Relaxed structures from a DFT study of Rh on Hf's site in HfO2 (P21/c)

They can include metastable forms and reference structures, such as a clean host or a free molecule. Learned potentials proposed many of the starting structures, and made any amorphous part.

A periodic cell (Hf23O48Rh, charge -1), relaxed in HSE06:
72
Lattice="5.9776 -5.1817 -5.2301 5.9776 5.1817 -5.2301 3.3847 0 10.4407" pbc="T T T"
O 8.47 0.867 -7.027
Hf 10.2 -0.225 -6.77
Hf 7.287 -2.86 -6.306
Hf 7.301 2.414 -6.317
O 9.008 -1.744 -6.024
O 10.854 1.244 -5.371
O 11.311 -1.279 -5.124
O 6.222 -1.219 -5.122
O 6.219 4.026 -5.122
O 7.974 -3.533 -4.412
O 8.039 1.74 -4.428
Hf 9.684 -2.431 -4.156
Hf 9.777 2.797 -4.167
Hf 6.869 0.228 -3.718
Hf 11.979 0.194 -3.729
O 8.581 -0.872 -3.431
O 5.301 -3.888 -2.76
O 10.406 1.325 -2.759
O 5.312 1.348 -2.744
O 5.803 -1.344 -2.518
O 10.886 -1.346 -2.516
O 5.835 3.836 -2.494
O 12.707 0.865 -1.855
O 7.663 -4.287 -1.795
O 2.515 0.858 -1.837
O 7.617 0.866 -1.82
Hf 4.224 -0.225 -1.554
Hf 9.337 -0.219 -1.546
Hf 14.469 -0.176 -1.546
Hf 6.434 -2.811 -1.125
Hf 6.445 2.366 -1.089
O 3.071 -1.74 -0.831
O 8.162 -1.724 -0.824
O 8.163 3.466 -0.816
O 4.879 1.239 -0.13
O 9.986 1.255 -0.137
O 5.376 -1.269 0.09
O 10.471 -1.255 0.102
O 7.184 -3.476 0.772
O 7.197 1.708 0.785
O 12.295 1.71 0.785
Hf 8.906 -2.385 1.06
Hf 8.907 2.815 1.073
Hf 6.014 0.208 1.504
Hf 11.12 0.213 1.519
O 2.693 -0.883 1.799
O 7.731 -0.883 1.793
O 12.83 -0.886 1.813
Rh 0.99 0.1 1.783
O 7.718 4.299 1.79
O 9.59 -3.875 2.41
O 4.456 1.318 2.475
O 9.561 1.337 2.476
O 10.025 -1.353 2.715
O 4.96 -1.348 2.712
O 10.047 3.848 2.695
O 6.773 0.895 3.377
Hf 3.392 -0.235 3.681
Hf 8.475 -0.22 3.688
Hf 5.592 -2.818 4.126
Hf 5.601 2.382 4.116
O 7.247 -1.663 4.417
O 7.296 3.498 4.41
O 8.964 -3.751 4.884
O 4.039 1.258 5.066
O 9.126 1.293 5.082
O 4.493 -1.258 5.32
O 6.359 1.729 5.992
Hf 8.084 -2.424 6.268
Hf 8.085 2.869 6.275
Hf 5.193 0.218 6.706
O 6.886 -0.888 7.01

A periodic cell (Hf23O48Rh, charge -2, net moment 1 μB), relaxed in HSE06:
72
Lattice="5.9776 -5.1817 -5.2301 5.9776 5.1817 -5.2301 3.3847 0 10.4407" pbc="T T T"
O 8.454 0.871 -7.039
Hf 10.21 -0.216 -6.789
Hf 7.323 -2.847 -6.293
Hf 7.29 2.415 -6.313
O 9.023 -1.692 -6.056
O 10.864 1.244 -5.36
O 6.194 3.951 -5.154
O 11.343 -1.258 -5.107
O 6.222 -1.222 -5.128
O 8.04 -3.379 -4.468
O 8.04 1.742 -4.428
Hf 9.714 -2.391 -4.177
Hf 9.786 2.799 -4.169
Hf 6.877 0.217 -3.728
Hf 11.983 0.204 -3.718
O 8.611 -0.839 -3.428
O 5.309 1.263 -2.771
O 5.269 -3.876 -2.734
O 10.411 1.336 -2.748
O 5.822 -1.364 -2.529
O 10.9 -1.328 -2.496
O 5.645 3.681 -2.427
O 2.529 0.856 -1.844
O 7.616 0.862 -1.819
O 12.711 0.862 -1.836
O 7.692 -4.264 -1.73
Hf 4.233 -0.24 -1.569
Hf 9.338 -0.217 -1.539
Hf 14.476 -0.186 -1.533
Hf 6.44 -2.824 -1.127
Hf 6.428 2.343 -1.088
O 3.071 -1.749 -0.835
O 8.161 -1.712 -0.815
O 8.15 3.455 -0.826
O 4.877 1.237 -0.14
O 9.982 1.26 -0.134
O 5.379 -1.263 0.081
O 10.468 -1.253 0.105
O 7.174 -3.448 0.807
O 7.19 1.714 0.806
O 12.29 1.723 0.782
Hf 8.91 -2.384 1.068
Hf 8.899 2.818 1.067
Hf 6.008 0.206 1.511
Hf 11.116 0.223 1.519
O 2.729 -0.886 1.792
O 7.737 -0.871 1.79
O 12.813 -0.862 1.768
Rh 0.983 0.082 1.794
O 7.729 4.312 1.791
O 9.591 -3.88 2.409
O 4.462 1.333 2.471
O 9.542 1.35 2.476
O 4.991 -1.346 2.709
O 10.023 -1.345 2.711
O 10.055 3.851 2.685
O 6.768 0.887 3.388
Hf 3.366 -0.232 3.663
Hf 8.476 -0.222 3.687
Hf 5.594 -2.81 4.125
Hf 5.593 2.381 4.115
O 7.257 -1.67 4.413
O 7.277 3.496 4.401
O 8.979 -3.761 4.888
O 4.042 1.259 5.072
O 9.124 1.272 5.079
O 4.483 -1.257 5.31
O 6.351 1.72 5.995
Hf 8.099 -2.442 6.273
Hf 8.067 2.848 6.284
Hf 5.184 0.211 6.705
O 6.882 -0.905 7.005

A periodic cell (Hf23O48Rh, charge -3), relaxed in HSE06:
72
Lattice="5.9776 -5.1817 -5.2301 5.9776 5.1817 -5.2301 3.3847 0 10.4407" pbc="T T T"
O 8.416 0.781 -7.004
Hf 10.264 -0.197 -6.791
Hf 7.315 2.358 -6.327
Hf 7.377 -2.866 -6.24
O 9.055 -1.7 -6.033
O 10.858 1.231 -5.266
O 6.129 3.734 -5.204
O 6.228 -1.277 -5.113
O 11.395 -1.242 -5.094
O 8.035 1.761 -4.411
O 8.045 -3.243 -4.318
Hf 9.783 -2.33 -4.154
Hf 9.776 2.829 -4.151
Hf 4.696 -2.445 -4.093
Hf 6.882 0.2 -3.733
Hf 11.996 0.235 -3.676
O 8.659 -0.777 -3.438
O 5.327 1.264 -2.77
O 10.416 1.357 -2.701
O 5.077 -3.713 -2.549
O 5.855 -1.32 -2.52
O 10.908 -1.317 -2.488
O 5.637 3.696 -2.432
O 2.636 0.954 -1.923
O 7.61 0.857 -1.807
O 12.729 0.857 -1.791
O 7.591 -4.314 -1.601
Hf 4.242 -0.237 -1.561
Hf 9.326 -0.212 -1.52
Hf 14.492 -0.232 -1.522
Hf 6.419 -2.844 -1.104
Hf 6.425 2.364 -1.107
O 3.104 -1.797 -0.88
O 8.179 3.411 -0.863
O 8.171 -1.721 -0.814
O 9.971 1.249 -0.116
O 4.876 1.255 -0.131
O 10.47 -1.261 0.116
O 5.369 -1.243 0.096
Rh 1.147 0.199 0.665
O 7.18 1.733 0.817
O 12.253 1.739 0.821
O 7.154 -3.399 0.884
Hf 8.91 -2.396 1.081
Hf 8.91 2.811 1.056
Hf 6.007 0.208 1.521
Hf 11.113 0.205 1.531
O 2.71 -0.772 1.665
O 7.746 -0.854 1.78
O 12.815 -0.863 1.769
O 7.756 4.323 1.792
O 9.592 -3.897 2.469
O 9.535 1.342 2.481
O 4.464 1.36 2.481
O 10.019 -1.382 2.722
O 4.953 -1.34 2.701
O 10.086 3.835 2.683
O 6.761 0.856 3.405
Hf 3.239 -0.177 3.592
Hf 8.479 -0.259 3.698
Hf 5.574 -2.795 4.14
Hf 5.582 2.362 4.125
O 7.283 -1.725 4.406
O 7.242 3.484 4.403
O 8.98 -3.873 5.047
O 9.13 1.193 5.086
O 4.013 1.255 5.092
O 4.485 -1.259 5.312
O 6.335 1.697 5.977
Hf 8.036 2.816 6.328
Hf 5.163 0.204 6.71
O 6.886 -0.891 7.001

A periodic cell (Hf23O48Rh, charge +3, net moment 4 μB), relaxed in HSE06:
72
Lattice="5.9776 -5.1817 -5.2301 5.9776 5.1817 -5.2301 3.3847 0 10.4407" pbc="T T T"
O 8.506 0.922 -7.044
Hf 10.139 -0.264 -6.733
Hf 7.346 2.421 -6.32
O 8.977 -1.746 -5.949
O 10.841 1.268 -5.39
O 11.32 -1.274 -5.124
O 6.178 -1.192 -5.142
O 6.202 4.155 -5.003
O 7.896 -3.694 -4.401
O 8.062 1.743 -4.408
Hf 9.838 2.707 -4.211
Hf 9.842 -2.378 -4.126
Hf 6.873 0.221 -3.704
Hf 12.021 0.2 -3.733
O 8.531 -0.996 -3.408
O 5.401 -3.97 -2.839
O 10.399 1.272 -2.767
O 5.321 1.35 -2.719
O 5.766 -1.378 -2.518
O 10.913 -1.365 -2.537
O 5.845 3.858 -2.485
O 12.709 0.924 -1.865
O 7.646 -4.318 -1.823
O 7.622 0.835 -1.82
O 2.493 0.89 -1.757
Hf 9.33 -0.258 -1.551
Hf 4.228 -0.191 -1.538
Hf 14.446 -0.138 -1.539
Hf 6.46 -2.782 -1.103
Hf 6.487 2.334 -1.068
Hf 11.435 2.304 -1.119
O 3.052 -1.671 -0.753
O 8.16 -1.735 -0.805
O 8.184 3.464 -0.834
O 4.868 1.246 -0.098
O 9.955 1.241 -0.137
O 5.387 -1.269 0.098
O 10.483 -1.254 0.082
O 12.291 1.715 0.75
O 7.191 -3.479 0.755
O 7.19 1.713 0.816
Hf 8.903 -2.369 1.061
Hf 8.9 2.824 1.096
Hf 6.017 0.186 1.518
Hf 11.144 0.218 1.493
O 2.469 -0.878 1.802
O 7.718 -0.901 1.85
Rh 0.918 0.05 1.77
O 7.738 4.323 1.805
O 12.824 -0.901 1.859
O 9.577 -3.833 2.434
O 4.43 1.29 2.494
O 9.575 1.344 2.477
O 4.816 -1.37 2.682
O 10.042 -1.302 2.691
O 10.033 3.87 2.755
O 6.745 0.832 3.442
Hf 8.546 -0.095 3.657
Hf 3.425 -0.187 3.774
Hf 10.612 -2.765 4.045
Hf 5.614 2.397 4.152
O 7.212 -1.647 4.411
O 7.336 3.492 4.424
O 8.928 -3.652 4.868
O 4.04 1.258 5.102
O 9.158 1.36 5.094
O 4.515 -1.259 5.34
O 6.338 1.74 6.032
Hf 8.059 -2.41 6.311
Hf 8.043 2.833 6.305
Hf 5.167 0.224 6.754
O 6.865 -0.87 7.008

A periodic cell (Hf23O48Rh, charge +3, net moment 2 μB), relaxed in DD-RSH-CAM:
72
Lattice="5.9776 -5.1817 -5.2301 5.9776 5.1817 -5.2301 3.3847 0 10.4407" pbc="T T T"
O 8.547 0.836 -7.1
Hf 10.229 -0.255 -6.776
Hf 7.406 2.252 -6.409
O 9.001 -1.763 -5.97
O 10.829 1.259 -5.381
O 11.327 -1.27 -5.172
O 6.209 -1.309 -5.113
O 8.022 1.72 -4.47
O 7.889 -3.559 -4.223
Hf 9.855 -2.359 -4.121
Hf 9.711 2.81 -4.143
Hf 11.943 0.247 -3.784
Hf 6.877 0.194 -3.702
O 8.568 -0.944 -3.426
Rh 6.979 -4.906 -3.313
O 10.386 1.319 -2.776
O 5.378 -3.851 -2.742
O 5.305 1.351 -2.71
O 10.923 -1.343 -2.55
O 5.912 3.913 -2.583
O 5.74 -1.304 -2.491
O 7.629 0.855 -1.862
O 12.681 0.872 -1.91
O 2.483 0.905 -1.792
O 7.629 -4.366 -1.674
Hf 14.335 -0.22 -1.732
Hf 9.34 -0.221 -1.565
Hf 4.185 -0.191 -1.499
Hf 6.395 -2.718 -1.053
Hf 6.494 2.35 -1.1
O 3 -1.703 -0.785
O 8.151 -1.722 -0.819
O 8.2 3.413 -0.82
O 10.009 1.23 -0.149
O 4.855 1.26 -0.093
O 5.322 -1.267 0.116
O 10.487 -1.289 0.062
O 0.165 -0.068 0.173
O 7.168 -3.449 0.77
O 7.191 1.672 0.754
O 12.325 1.663 0.763
Hf 8.887 -2.387 1.04
Hf 8.902 2.736 1.064
Hf 6.009 0.193 1.523
Hf 11.14 0.164 1.456
O 7.684 4.275 1.721
O 7.723 -0.896 1.82
O 12.827 -0.972 1.862
O 2.626 -0.826 1.854
O 9.543 -3.865 2.447
O 9.608 1.259 2.448
O 4.448 1.332 2.51
O 10.042 -1.36 2.69
O 4.925 -1.349 2.734
O 9.987 3.793 2.776
O 6.771 0.882 3.39
Hf 8.452 -0.22 3.668
Hf 3.44 -0.27 3.751
Hf 10.688 -2.751 4.04
Hf 5.58 -2.825 4.123
Hf 5.584 2.367 4.114
O 7.305 -1.74 4.44
O 7.418 3.435 4.459
O 9.038 -3.962 4.984
O 4.053 1.236 5.097
O 9.158 1.319 5.08
O 4.495 -1.295 5.369
O 6.309 1.676 6.022
Hf 7.981 -2.344 6.337
Hf 7.932 2.709 6.325
Hf 5.11 0.177 6.767
O 6.816 -0.892 7.071

A periodic cell (Hf23O48Rh, charge +2, net moment 3 μB), relaxed in DD-RSH-CAM:
72
Lattice="5.9776 -5.1817 -5.2301 5.9776 5.1817 -5.2301 3.3847 0 10.4407" pbc="T T T"
O 8.5 0.926 -7.05
Hf 10.121 -0.26 -6.73
Hf 7.324 2.409 -6.308
O 8.973 -1.745 -5.935
O 10.854 1.272 -5.403
O 11.316 -1.266 -5.111
O 6.216 -1.211 -5.136
O 6.192 4.107 -4.979
O 7.918 -3.69 -4.373
O 8.073 1.727 -4.41
Hf 9.852 2.687 -4.215
Hf 9.843 -2.357 -4.115
Hf 6.876 0.213 -3.705
Hf 12.048 0.2 -3.721
O 8.549 -0.971 -3.397
O 5.399 -3.977 -2.847
O 10.441 1.281 -2.774
O 5.332 1.344 -2.718
O 5.765 -1.377 -2.529
O 10.914 -1.356 -2.525
O 5.805 3.857 -2.467
O 12.736 0.908 -1.874
O 7.633 -4.329 -1.839
O 7.633 0.847 -1.828
O 2.504 0.902 -1.775
Hf 4.212 -0.212 -1.538
Hf 9.35 -0.222 -1.543
Hf 14.46 -0.14 -1.521
Hf 6.468 -2.774 -1.119
Hf 6.481 2.334 -1.075
O 8.168 3.476 -0.854
O 8.166 -1.724 -0.814
O 3.031 -1.667 -0.72
O 4.866 1.251 -0.097
O 9.999 1.271 -0.147
O 5.382 -1.277 0.088
O 10.464 -1.243 0.095
O 7.199 -3.483 0.735
O 12.318 1.69 0.745
O 7.196 1.707 0.772
Hf 8.892 -2.36 1.059
Hf 8.909 2.804 1.089
Hf 6.008 0.206 1.511
Hf 11.121 0.229 1.501
O 2.432 -0.9 1.808
O 7.694 -0.893 1.823
Rh 0.866 0.042 1.798
O 7.745 4.3 1.811
O 12.792 -0.926 1.882
O 9.592 -3.836 2.414
O 4.406 1.295 2.479
O 9.573 1.345 2.472
O 4.801 -1.346 2.681
O 10.001 -1.306 2.696
O 10.032 3.868 2.772
O 6.751 0.918 3.361
Hf 8.449 -0.172 3.685
Hf 3.426 -0.18 3.785
Hf 10.609 -2.775 4.029
Hf 5.581 -2.809 4.122
Hf 5.621 2.402 4.148
O 7.215 -1.615 4.445
O 7.321 3.514 4.455
O 9.008 -3.707 4.885
O 4.047 1.273 5.091
O 9.152 1.327 5.095
O 4.478 -1.245 5.355
O 6.35 1.708 6.005
Hf 8.046 -2.382 6.229
Hf 8.035 2.826 6.307
Hf 5.18 0.213 6.759
O 6.849 -0.897 7.072

A periodic cell (Hf23O48Rh, charge +1, net moment 2 μB), relaxed in DD-RSH-CAM:
72
Lattice="5.9776 -5.1817 -5.2301 5.9776 5.1817 -5.2301 3.3847 0 10.4407" pbc="T T T"
O 8.487 0.899 -7.053
Hf 10.157 -0.224 -6.749
Hf 7.307 2.4 -6.31
O 8.983 -1.745 -5.952
O 10.846 1.272 -5.374
O 11.318 -1.259 -5.115
O 6.225 -1.241 -5.12
O 6.222 4.027 -5.04
O 7.975 -3.696 -4.387
O 8.062 1.685 -4.447
Hf 9.758 2.777 -4.163
Hf 9.849 -2.348 -4.126
Hf 6.869 0.212 -3.708
Hf 12.018 0.226 -3.714
O 8.543 -0.976 -3.394
O 5.35 -3.929 -2.78
O 10.424 1.316 -2.758
O 5.327 1.354 -2.722
O 5.763 -1.355 -2.516
O 10.904 -1.331 -2.522
O 5.837 3.876 -2.488
O 7.627 -4.297 -1.882
O 12.739 0.915 -1.867
O 2.494 0.893 -1.781
O 7.638 0.874 -1.842
Hf 4.202 -0.212 -1.537
Hf 9.338 -0.218 -1.539
Hf 14.46 -0.165 -1.518
Hf 6.419 -2.783 -1.109
Hf 6.479 2.358 -1.086
O 3.037 -1.705 -0.774
O 8.142 -1.712 -0.809
O 8.152 3.495 -0.784
O 4.869 1.261 -0.113
O 9.995 1.264 -0.136
O 5.35 -1.265 0.101
O 10.457 -1.25 0.093
O 7.205 -3.496 0.724
O 7.191 1.704 0.772
O 12.309 1.696 0.762
Hf 8.889 -2.37 1.047
Hf 8.897 2.819 1.094
Hf 6.012 0.208 1.51
Hf 11.12 0.225 1.508
Rh 0.92 0.077 1.745
O 2.552 -0.914 1.85
O 7.703 -0.895 1.818
O 7.719 4.3 1.832
O 12.807 -0.916 1.863
O 9.581 -3.84 2.427
O 4.447 1.33 2.483
O 9.569 1.339 2.48
O 4.873 -1.332 2.712
O 10.008 -1.319 2.7
O 10.025 3.866 2.744
O 6.762 0.906 3.373
Hf 3.391 -0.216 3.716
Hf 8.451 -0.191 3.688
Hf 10.619 -2.779 4.044
Hf 5.578 -2.804 4.132
Hf 5.606 2.39 4.141
O 7.247 -1.653 4.442
O 7.306 3.508 4.449
O 9.046 -3.771 4.955
O 4.033 1.264 5.074
O 9.13 1.293 5.096
O 4.481 -1.253 5.348
O 6.342 1.715 6.002
Hf 8.046 -2.401 6.264
Hf 8.053 2.84 6.302
Hf 5.169 0.214 6.738
O 6.854 -0.881 7.049

A periodic cell (Hf23O48Rh, net moment 1 μB), relaxed in DD-RSH-CAM:
72
Lattice="5.9776 -5.1817 -5.2301 5.9776 5.1817 -5.2301 3.3847 0 10.4407" pbc="T T T"
O 8.497 0.891 -7.051
Hf 10.19 -0.226 -6.76
Hf 7.285 -2.846 -6.312
Hf 7.315 2.408 -6.323
O 8.998 -1.739 -5.999
O 10.854 1.268 -5.377
O 11.305 -1.274 -5.132
O 6.209 -1.225 -5.121
O 6.237 4.029 -5.093
O 7.991 -3.57 -4.42
O 8.056 1.719 -4.447
Hf 9.765 2.788 -4.171
Hf 9.71 -2.423 -4.147
Hf 6.875 0.223 -3.715
Hf 11.993 0.194 -3.731
O 8.572 -0.893 -3.418
O 5.365 -3.914 -2.772
O 10.427 1.322 -2.768
O 5.329 1.366 -2.739
O 5.778 -1.34 -2.512
O 10.887 -1.344 -2.519
O 5.858 3.886 -2.517
O 7.653 -4.277 -1.898
O 12.73 0.889 -1.871
O 2.521 0.882 -1.848
O 7.63 0.88 -1.836
Hf 4.217 -0.208 -1.548
Hf 9.337 -0.216 -1.55
Hf 14.468 -0.174 -1.542
Hf 6.437 -2.788 -1.117
Hf 6.464 2.378 -1.089
O 3.059 -1.713 -0.8
O 8.156 -1.717 -0.816
O 8.161 3.496 -0.803
O 4.893 1.25 -0.13
O 10 1.259 -0.144
O 5.363 -1.271 0.099
O 10.465 -1.256 0.1
O 7.208 -3.505 0.727
O 7.209 1.705 0.765
O 12.307 1.701 0.764
Hf 8.905 -2.382 1.059
Hf 8.911 2.816 1.075
Hf 6.023 0.216 1.498
Hf 11.127 0.211 1.513
Rh 0.966 0.135 1.715
O 2.58 -0.874 1.818
O 7.715 -0.899 1.807
O 12.832 -0.897 1.835
O 7.718 4.291 1.808
O 9.586 -3.86 2.434
O 4.46 1.315 2.475
O 9.576 1.335 2.47
O 4.89 -1.338 2.703
O 10.02 -1.341 2.715
O 10.037 3.854 2.71
O 6.773 0.896 3.366
Hf 3.401 -0.215 3.695
Hf 8.476 -0.209 3.683
Hf 5.588 -2.814 4.122
Hf 5.608 2.388 4.119
O 7.261 -1.675 4.423
O 7.31 3.5 4.423
O 9.028 -3.807 4.97
O 4.04 1.262 5.069
O 9.142 1.298 5.079
O 4.492 -1.253 5.324
O 6.359 1.724 5.982
Hf 8.07 -2.41 6.267
Hf 8.079 2.858 6.279
Hf 5.189 0.223 6.718
O 6.873 -0.887 7.025

A periodic cell (Hf23O48Rh, charge -1), relaxed in DD-RSH-CAM:
72
Lattice="5.9776 -5.1817 -5.2301 5.9776 5.1817 -5.2301 3.3847 0 10.4407" pbc="T T T"
O 8.48 0.876 -7.042
Hf 10.199 -0.22 -6.769
Hf 7.285 -2.861 -6.305
Hf 7.307 2.412 -6.32
O 9.001 -1.736 -6.01
O 10.865 1.249 -5.374
O 11.305 -1.28 -5.122
O 6.211 -1.218 -5.117
O 6.208 4.015 -5.124
O 7.982 -3.54 -4.418
O 8.048 1.727 -4.443
Hf 9.688 -2.43 -4.154
Hf 9.77 2.799 -4.165
Hf 6.872 0.226 -3.717
Hf 11.982 0.192 -3.729
O 8.573 -0.884 -3.417
O 5.314 -3.887 -2.763
O 10.414 1.323 -2.763
O 5.323 1.348 -2.746
O 5.793 -1.34 -2.514
O 10.879 -1.343 -2.509
O 5.835 3.845 -2.489
O 12.713 0.877 -1.87
O 7.66 -4.291 -1.817
O 2.522 0.87 -1.849
O 7.625 0.876 -1.833
Hf 4.22 -0.224 -1.553
Hf 9.335 -0.218 -1.545
Hf 14.467 -0.17 -1.542
Hf 6.438 -2.81 -1.127
Hf 6.449 2.368 -1.087
O 3.064 -1.73 -0.816
O 8.157 -1.718 -0.813
O 8.156 3.474 -0.802
O 4.887 1.241 -0.134
O 9.997 1.256 -0.141
O 5.365 -1.271 0.095
O 10.462 -1.257 0.107
O 7.192 -3.487 0.756
O 7.205 1.699 0.772
O 12.3 1.699 0.77
Hf 8.903 -2.388 1.061
Hf 8.905 2.813 1.073
Hf 6.018 0.207 1.503
Hf 11.125 0.211 1.519
O 2.673 -0.894 1.817
O 7.725 -0.893 1.806
O 12.828 -0.897 1.828
Rh 0.982 0.103 1.771
O 7.713 4.29 1.805
O 9.599 -3.876 2.405
O 4.464 1.314 2.472
O 9.57 1.334 2.471
O 4.949 -1.345 2.715
O 10.017 -1.35 2.719
O 10.036 3.849 2.7
O 6.78 0.904 3.364
Hf 3.389 -0.233 3.681
Hf 8.472 -0.218 3.687
Hf 5.595 -2.814 4.125
Hf 5.604 2.385 4.117
O 7.242 -1.653 4.43
O 7.289 3.509 4.422
O 8.967 -3.744 4.878
O 4.05 1.26 5.062
O 9.136 1.295 5.078
O 4.483 -1.259 5.324
O 6.365 1.718 5.979
Hf 8.082 -2.43 6.268
Hf 8.083 2.867 6.273
Hf 5.195 0.217 6.707
O 6.879 -0.897 7.024

A periodic cell (Hf23O48Rh, charge -2, net moment 1 μB), relaxed in DD-RSH-CAM:
72
Lattice="5.9776 -5.1817 -5.2301 5.9776 5.1817 -5.2301 3.3847 0 10.4407" pbc="T T T"
O 8.459 0.881 -7.053
Hf 10.207 -0.211 -6.791
Hf 7.328 -2.84 -6.296
Hf 7.293 2.416 -6.312
O 9.02 -1.678 -6.045
O 10.873 1.246 -5.362
O 6.181 3.942 -5.155
O 11.335 -1.257 -5.103
O 6.212 -1.223 -5.124
O 8.051 -3.379 -4.485
O 8.046 1.729 -4.44
Hf 9.714 -2.39 -4.179
Hf 9.78 2.797 -4.167
Hf 6.879 0.213 -3.727
Hf 11.988 0.202 -3.716
O 8.605 -0.848 -3.416
O 5.318 1.259 -2.773
O 10.421 1.334 -2.751
O 5.277 -3.875 -2.736
O 5.812 -1.364 -2.523
O 10.891 -1.325 -2.49
O 5.632 3.679 -2.422
O 2.534 0.866 -1.855
O 7.621 0.873 -1.83
O 12.717 0.872 -1.847
O 7.697 -4.258 -1.744
Hf 4.228 -0.238 -1.569
Hf 9.333 -0.214 -1.539
Hf 14.472 -0.185 -1.532
Hf 6.447 -2.825 -1.126
Hf 6.431 2.347 -1.088
O 3.065 -1.74 -0.822
O 8.155 -1.703 -0.804
O 8.145 3.464 -0.813
O 4.888 1.238 -0.144
O 9.992 1.263 -0.139
O 5.369 -1.266 0.085
O 10.458 -1.254 0.108
O 7.18 -3.457 0.796
O 7.195 1.704 0.793
O 12.296 1.713 0.769
Hf 8.906 -2.386 1.067
Hf 8.895 2.816 1.067
Hf 6.012 0.203 1.512
Hf 11.121 0.221 1.518
O 2.724 -0.899 1.809
O 7.731 -0.88 1.802
O 12.807 -0.87 1.778
Rh 0.986 0.079 1.789
O 7.723 4.303 1.803
O 9.599 -3.881 2.406
O 4.472 1.332 2.466
O 9.551 1.348 2.471
O 4.984 -1.344 2.714
O 10.013 -1.341 2.712
O 10.045 3.852 2.689
O 6.774 0.895 3.377
Hf 3.364 -0.228 3.663
Hf 8.472 -0.22 3.687
Hf 5.599 -2.807 4.125
Hf 5.596 2.383 4.116
O 7.253 -1.662 4.425
O 7.269 3.504 4.414
O 8.988 -3.756 4.882
O 4.052 1.261 5.069
O 9.134 1.272 5.076
O 4.474 -1.258 5.315
O 6.356 1.71 5.984
Hf 8.095 -2.446 6.272
Hf 8.061 2.844 6.284
Hf 5.187 0.209 6.707
O 6.875 -0.914 7.018

A periodic cell (Hf23O48Rh, charge -3), relaxed in DD-RSH-CAM:
72
Lattice="5.9776 -5.1817 -5.2301 5.9776 5.1817 -5.2301 3.3847 0 10.4407" pbc="T T T"
O 8.42 0.793 -7.018
Hf 10.26 -0.19 -6.795
Hf 7.315 2.361 -6.324
Hf 7.382 -2.857 -6.247
O 9.051 -1.688 -6.024
O 10.869 1.233 -5.269
O 6.121 3.736 -5.21
O 6.22 -1.28 -5.11
O 11.383 -1.243 -5.09
O 8.042 1.748 -4.424
O 8.054 -3.25 -4.343
Hf 9.78 -2.332 -4.154
Hf 9.773 2.826 -4.151
Hf 4.694 -2.453 -4.096
Hf 6.885 0.197 -3.731
Hf 11.999 0.234 -3.677
O 8.652 -0.788 -3.425
O 5.334 1.261 -2.774
O 10.427 1.355 -2.704
O 5.082 -3.709 -2.547
O 5.844 -1.318 -2.518
O 10.898 -1.315 -2.484
O 5.616 3.685 -2.421
O 2.637 0.958 -1.927
O 7.615 0.867 -1.818
O 12.733 0.867 -1.804
O 7.603 -4.297 -1.604
Hf 4.239 -0.236 -1.562
Hf 9.322 -0.207 -1.521
Hf 14.482 -0.231 -1.525
Hf 6.424 -2.841 -1.102
Hf 6.428 2.366 -1.105
O 3.097 -1.788 -0.869
O 8.166 -1.708 -0.8
O 8.172 3.421 -0.849
O 4.885 1.255 -0.135
O 9.981 1.252 -0.12
O 10.46 -1.262 0.119
O 5.359 -1.243 0.1
Rh 1.148 0.192 0.679
O 7.185 1.722 0.806
O 12.261 1.728 0.807
O 7.16 -3.407 0.876
Hf 8.906 -2.397 1.08
Hf 8.905 2.808 1.054
Hf 6.01 0.205 1.524
Hf 11.117 0.203 1.529
O 2.713 -0.787 1.679
O 7.74 -0.863 1.793
O 12.808 -0.872 1.778
O 7.749 4.313 1.802
O 9.6 -3.9 2.466
O 9.545 1.34 2.476
O 4.474 1.36 2.478
O 10.01 -1.377 2.724
O 4.949 -1.34 2.705
O 10.073 3.837 2.686
O 6.767 0.866 3.394
Hf 3.235 -0.176 3.588
Hf 8.474 -0.256 3.698
Hf 5.578 -2.791 4.141
Hf 5.585 2.363 4.127
O 7.278 -1.716 4.418
O 7.233 3.493 4.413
O 8.998 -3.872 5.037
O 9.142 1.19 5.082
O 4.024 1.257 5.091
O 4.477 -1.262 5.319
O 6.343 1.688 5.967
Hf 8.037 2.816 6.325
Hf 5.168 0.201 6.711
O 6.88 -0.902 7.014

A periodic cell (Hf23O48Rh, charge +3, net moment 4 μB), relaxed in DD-RSH-CAM:
72
Lattice="5.9776 -5.1817 -5.2301 5.9776 5.1817 -5.2301 3.3847 0 10.4407" pbc="T T T"
O 8.504 0.93 -7.052
Hf 10.129 -0.263 -6.726
Hf 7.352 2.44 -6.313
O 8.97 -1.743 -5.933
O 10.854 1.263 -5.386
O 11.312 -1.277 -5.112
O 6.159 -1.188 -5.147
O 6.192 4.147 -4.989
O 7.904 -3.691 -4.384
O 8.076 1.737 -4.416
Hf 9.852 2.69 -4.22
Hf 9.845 -2.374 -4.118
Hf 6.878 0.22 -3.709
Hf 12.033 0.196 -3.725
O 8.53 -0.996 -3.398
O 5.396 -3.973 -2.83
O 10.411 1.265 -2.765
O 5.334 1.344 -2.726
O 5.764 -1.384 -2.522
O 10.905 -1.366 -2.529
O 5.815 3.856 -2.465
O 12.725 0.946 -1.877
O 7.639 -4.327 -1.844
O 7.625 0.839 -1.831
O 2.503 0.896 -1.78
Hf 9.321 -0.262 -1.551
Hf 4.228 -0.192 -1.55
Hf 14.449 -0.128 -1.525
Hf 6.465 -2.785 -1.101
Hf 6.486 2.333 -1.07
Hf 11.419 2.294 -1.125
O 8.159 -1.737 -0.799
O 8.179 3.473 -0.837
O 3.057 -1.662 -0.74
O 4.873 1.242 -0.104
O 9.959 1.24 -0.142
O 5.392 -1.277 0.097
O 10.471 -1.258 0.089
O 7.202 -3.496 0.739
O 12.299 1.703 0.73
O 7.195 1.707 0.798
Hf 8.897 -2.369 1.063
Hf 8.894 2.824 1.094
Hf 6.024 0.186 1.519
Hf 11.15 0.218 1.492
O 2.441 -0.901 1.801
Rh 0.877 0.044 1.797
O 7.735 4.311 1.823
O 7.715 -0.907 1.86
O 12.812 -0.91 1.876
O 9.591 -3.829 2.427
O 4.43 1.278 2.483
O 9.581 1.349 2.473
O 4.795 -1.373 2.682
O 10.034 -1.295 2.696
O 10.026 3.878 2.761
O 6.756 0.859 3.416
Hf 8.551 -0.069 3.644
Hf 3.428 -0.178 3.78
Hf 10.616 -2.767 4.032
Hf 5.626 2.401 4.154
O 7.183 -1.62 4.413
O 7.325 3.515 4.445
O 8.956 -3.649 4.872
O 4.053 1.26 5.099
O 9.172 1.368 5.086
O 4.503 -1.261 5.341
O 6.35 1.731 6.016
Hf 8.063 -2.422 6.309
Hf 8.044 2.837 6.307
Hf 5.178 0.224 6.757
O 6.867 -0.882 7.004
